Computed properties of PbGe3C (Imm2)

PbGe3C was modelled from SnGe3C (Imm2; itself made from Ge by substitution) by replacing Sn by Pb.

How was it computed?
Structure relaxed by r2SCAN in the program VASP. Relaxed separately: the machine-learned potential MACE-MPA-0.

Computing times, on virtual CPUs of a shared Intel Xeon server
Method | k-points | One run
r2SCAN (VASP) | 10×10×10 | 4.2 min on 12 CPUs
MACE-MPA-0 | n/a | under 1 s on 1 CPU
One run is the wall time to compute the 10-atom cell from scratch, at fixed geometry with those k-points, plus any analysis of its bands, orbitals and charges, which differs between methods.

A machine-learned potential finds that this structure, once disturbed, distorts and gains at least 48 meV per atom. The formation energy's elemental references include diamond-cubic C. The density of states is a broadened average over interpolated bands, and can be 20% or more from the value at the Fermi level itself.

Where are the atoms?
The crystal is orthorhombic (Imm2). Its primitive cell in fractional coordinates:
a, b, c = 3.277, 5.367, 11.596 Å; α, β, γ = 76.62°, 98.12°, 90°
C 0.781 0.193 0.562
C 0.219 0.755 0.438
Ge 0.629 0.3243 0.258
Ge 0.1347 0.6852 0.2694
Ge 0.371 0.5824 0.742
Ge 0.8653 0.9547 0.7306
Ge 0.2785 0.4134 0.5571
Ge 0.7215 0.9704 0.4429
Pb 0 0.9366 0
Pb 0.5 0.4349 0

What does the calculation predict?
Formation energy (eV/atom): r2SCAN gives 0.438, MACE-MPA-0 gives 0.433
Volume per atom (Å³): r2SCAN gives 19.63, MACE-MPA-0 gives 20.25
Density of states at E_F (states/eV per atom): r2SCAN gives 0.20

It has no band gap in r2SCAN.

What is known of its stability?
At 0 K, MACE-MPA-0 finds a vibration that is very soft or unstable. In r2SCAN it is unstable against its elements.